Relaxed structures: ZnCdSn3O8

A uniaxial stress strained ZnCdSn3O8 along [010]. Positive strain is tensile. Indices refer to the conventional cell of the ordered crystal (Cm). The atoms and the rest of the lattice relaxed, so that the only stress is the imposed one.

ZnCdSn3O8 (Cm), relaxed in PBEsol+D3(BJ) (SIESTA):
{"group": "Cm", "cell": {"a": 10.163, "b": 6.255, "c": 5.457, "beta": 102.65}, "sites": [["Cd", "2a", 0.1992, 0.5, 0.0893], ["O", "2a", 0.1037, 0, 0.3707], ["O", "2a", 0.1125, 0.5, 0.4158], ["O", "2a", 0.3895, 0.5, 0.624], ["O", "2a", 0.3901, 0, 0.6239], ["O", "4b", 0.125, 0.2135, 0.8612], ["O", "4b", 0.3826, 0.2621, 0.1252], ["Sn", "2a", 0.4996, 0.5, 0.9986], ["Sn", "4b", 0.4973, 0.2444, 0.5008], ["Zn", "2a", 0.2954, 0, 0.9034]]}

ZnCdSn3O8 (Cm), +0.5% uniaxial strain along [010], relaxed in r2SCAN (our DFT code):
{"group": "Cm", "cell": {"a": 10.254, "b": 6.265, "c": 5.403, "beta": 102.04}, "sites": [["Cd", "2a", 0.2016, 0.5, 0.0861], ["O", "2a", 0.098, 0, 0.368], ["O", "2a", 0.1053, 0.5, 0.4058], ["O", "2a", 0.3942, 0, 0.6287], ["O", "2a", 0.3952, 0.5, 0.628], ["O", "4b", 0.1219, 0.2134, 0.8594], ["O", "4b", 0.385, 0.2639, 0.1278], ["Sn", "2a", 0.0004, 0, 0.9988], ["Sn", "4b", 0.4974, 0.2436, 0.5014], ["Zn", "2a", 0.2966, 0, 0.9073]]}

ZnCdSn3O8 (Cm), +0.5% uniaxial strain along [010], relaxed in PBEsol (our DFT code):
{"group": "Cm", "cell": {"a": 10.223, "b": 6.266, "c": 5.419, "beta": 101.93}, "sites": [["Cd", "2a", 0.2005, 0.5, 0.0845], ["O", "2a", 0.0992, 0, 0.3678], ["O", "2a", 0.1066, 0.5, 0.4054], ["O", "2a", 0.3936, 0, 0.6293], ["O", "2a", 0.3939, 0.5, 0.6285], ["O", "4b", 0.1233, 0.2136, 0.8595], ["O", "4b", 0.3838, 0.2634, 0.1278], ["Sn", "2a", 0.0002, 0, 0.9989], ["Sn", "4b", 0.4974, 0.2439, 0.5013], ["Zn", "2a", 0.2971, 0, 0.9084]]}

ZnCdSn3O8 (Cm), +0.5% uniaxial strain along [010], relaxed in PBEsol+D3(BJ) (SIESTA):
{"group": "Cm", "cell": {"a": 10.152, "b": 6.286, "c": 5.448, "beta": 102.65}, "sites": [["Cd", "2a", 0.1988, 0.5, 0.0877], ["O", "2a", 0.1037, 0, 0.3711], ["O", "2a", 0.1121, 0.5, 0.4151], ["O", "2a", 0.3895, 0.5, 0.6239], ["O", "2a", 0.3907, 0, 0.6247], ["O", "4b", 0.1252, 0.213, 0.8615], ["O", "4b", 0.3825, 0.2625, 0.1251], ["Sn", "2a", 0.4996, 0.5, 0.9987], ["Sn", "4b", 0.4974, 0.2443, 0.5008], ["Zn", "2a", 0.2957, 0, 0.9041]]}

ZnCdSn3O8 (Cm), +1% uniaxial strain along [010], relaxed in r2SCAN (our DFT code):
{"group": "Cm", "cell": {"a": 10.243, "b": 6.296, "c": 5.394, "beta": 102.04}, "sites": [["Cd", "2a", 0.2012, 0.5, 0.0848], ["O", "2a", 0.098, 0, 0.3684], ["O", "2a", 0.105, 0.5, 0.4054], ["O", "2a", 0.3947, 0, 0.6294], ["O", "2a", 0.3952, 0.5, 0.6278], ["O", "4b", 0.122, 0.2129, 0.8597], ["O", "4b", 0.385, 0.2643, 0.1277], ["Sn", "2a", 0.0004, 0, 0.9989], ["Sn", "4b", 0.4974, 0.2435, 0.5014], ["Zn", "2a", 0.2968, 0, 0.9078]]}

ZnCdSn3O8 (Cm), +1% uniaxial strain along [010], relaxed in PBEsol (our DFT code):
{"group": "Cm", "cell": {"a": 10.212, "b": 6.297, "c": 5.409, "beta": 101.94}, "sites": [["Cd", "2a", 0.2001, 0.5, 0.0831], ["O", "2a", 0.0992, 0, 0.3682], ["O", "2a", 0.1061, 0.5, 0.405], ["O", "2a", 0.3939, 0.5, 0.6283], ["O", "2a", 0.3941, 0, 0.63], ["O", "4b", 0.1234, 0.2131, 0.8597], ["O", "4b", 0.3837, 0.2638, 0.1277], ["Sn", "2a", 0.0002, 0, 0.999], ["Sn", "4b", 0.4974, 0.2438, 0.5013], ["Zn", "2a", 0.2973, 0, 0.9089]]}

ZnCdSn3O8 (Cm), +1% uniaxial strain along [010], relaxed in PBEsol+D3(BJ) (SIESTA):
{"group": "Cm", "cell": {"a": 10.142, "b": 6.317, "c": 5.439, "beta": 102.65}, "sites": [["Cd", "2a", 0.1983, 0.5, 0.0861], ["O", "2a", 0.1037, 0, 0.3715], ["O", "2a", 0.1116, 0.5, 0.4144], ["O", "2a", 0.3896, 0.5, 0.6237], ["O", "2a", 0.3913, 0, 0.6257], ["O", "4b", 0.1253, 0.2126, 0.8618], ["O", "4b", 0.3824, 0.2629, 0.125], ["Sn", "2a", 0.4996, 0.5, 0.9988], ["Sn", "4b", 0.4974, 0.2442, 0.5008], ["Zn", "2a", 0.2958, 0, 0.9048]]}

ZnCdSn3O8 (Cm), +1.5% uniaxial strain along [010], relaxed in r2SCAN (our DFT code):
{"group": "Cm", "cell": {"a": 10.233, "b": 6.328, "c": 5.384, "beta": 102.05}, "sites": [["Cd", "2a", 0.2008, 0.5, 0.0835], ["O", "2a", 0.0979, 0, 0.3688], ["O", "2a", 0.1046, 0.5, 0.405], ["O", "2a", 0.3951, 0, 0.63], ["O", "2a", 0.3953, 0.5, 0.6276], ["O", "4b", 0.1221, 0.2125, 0.8599], ["O", "4b", 0.3849, 0.2647, 0.1276], ["Sn", "2a", 0.0004, 0, 0.999], ["Sn", "4b", 0.4974, 0.2435, 0.5014], ["Zn", "2a", 0.2969, 0, 0.9082]]}

ZnCdSn3O8 (Cm), +1.5% uniaxial strain along [010], relaxed in PBEsol (our DFT code):
{"group": "Cm", "cell": {"a": 10.201, "b": 6.328, "c": 5.4, "beta": 101.95}, "sites": [["Cd", "2a", 0.1997, 0.5, 0.0818], ["O", "2a", 0.0992, 0, 0.3686], ["O", "2a", 0.1057, 0.5, 0.4045], ["O", "2a", 0.394, 0.5, 0.6281], ["O", "2a", 0.3946, 0, 0.6306], ["O", "4b", 0.1235, 0.2127, 0.86], ["O", "4b", 0.3837, 0.2642, 0.1277], ["Sn", "2a", 0.0002, 0, 0.9991], ["Sn", "4b", 0.4974, 0.2438, 0.5013], ["Zn", "2a", 0.2975, 0, 0.9094]]}

ZnCdSn3O8 (Cm), +1.5% uniaxial strain along [010], relaxed in PBEsol+D3(BJ) (SIESTA):
{"group": "Cm", "cell": {"a": 10.134, "b": 6.349, "c": 5.429, "beta": 102.66}, "sites": [["Cd", "2a", 0.198, 0.5, 0.0848], ["O", "2a", 0.1036, 0, 0.3719], ["O", "2a", 0.1111, 0.5, 0.4138], ["O", "2a", 0.3897, 0.5, 0.6234], ["O", "2a", 0.392, 0, 0.6266], ["O", "4b", 0.1254, 0.2121, 0.8621], ["O", "4b", 0.3823, 0.2633, 0.1247], ["Sn", "2a", 0.4996, 0.5, 0.9989], ["Sn", "4b", 0.4974, 0.2442, 0.5009], ["Zn", "2a", 0.2959, 0, 0.9053]]}

ZnCdSn3O8 (Cm), +1.5% uniaxial strain along [010], other dimensions held, relaxed in r2SCAN (our DFT code):
{"group": "Cm", "cell": {"a": 10.266, "b": 6.328, "c": 5.412, "beta": 102.04}, "sites": [["Cd", "2a", 0.2007, 0.5, 0.0838], ["O", "2a", 0.0972, 0, 0.368], ["O", "2a", 0.1041, 0.5, 0.4042], ["O", "2a", 0.3954, 0, 0.6302], ["O", "2a", 0.396, 0.5, 0.6283], ["O", "4b", 0.1219, 0.2127, 0.8596], ["O", "4b", 0.385, 0.2649, 0.1281], ["Sn", "2a", 0.0005, 0, 0.999], ["Sn", "4b", 0.4975, 0.2436, 0.5014], ["Zn", "2a", 0.2975, 0, 0.9083]]}

ZnCdSn3O8 (Cm), +1.5% uniaxial strain along [010], other dimensions held, relaxed in PBEsol (our DFT code):
{"group": "Cm", "cell": {"a": 10.233, "b": 6.328, "c": 5.428, "beta": 101.93}, "sites": [["Cd", "2a", 0.1996, 0.5, 0.0821], ["O", "2a", 0.0984, 0, 0.3679], ["O", "2a", 0.1052, 0.5, 0.4037], ["O", "2a", 0.3947, 0.5, 0.6289], ["O", "2a", 0.3949, 0, 0.6309], ["O", "4b", 0.1233, 0.2128, 0.8596], ["O", "4b", 0.3838, 0.2645, 0.1281], ["Sn", "2a", 0.0003, 0, 0.9991], ["Sn", "4b", 0.4974, 0.2439, 0.5013], ["Zn", "2a", 0.2979, 0, 0.9095]]}

ZnCdSn3O8 (Cm), +1.5% uniaxial strain along [010], other dimensions held, relaxed in PBEsol+D3(BJ) (SIESTA):
{"group": "Cm", "cell": {"a": 10.163, "b": 6.349, "c": 5.457, "beta": 102.66}, "sites": [["Cd", "2a", 0.1979, 0.5, 0.0849], ["O", "2a", 0.103, 0, 0.3712], ["O", "2a", 0.1106, 0.5, 0.4127], ["O", "2a", 0.3904, 0.5, 0.6242], ["O", "2a", 0.3924, 0, 0.6271], ["O", "4b", 0.1252, 0.2121, 0.8617], ["O", "4b", 0.3824, 0.2636, 0.1253], ["Sn", "2a", 0.4997, 0.5, 0.9989], ["Sn", "4b", 0.4974, 0.2443, 0.5009], ["Zn", "2a", 0.2961, 0, 0.9053]]}
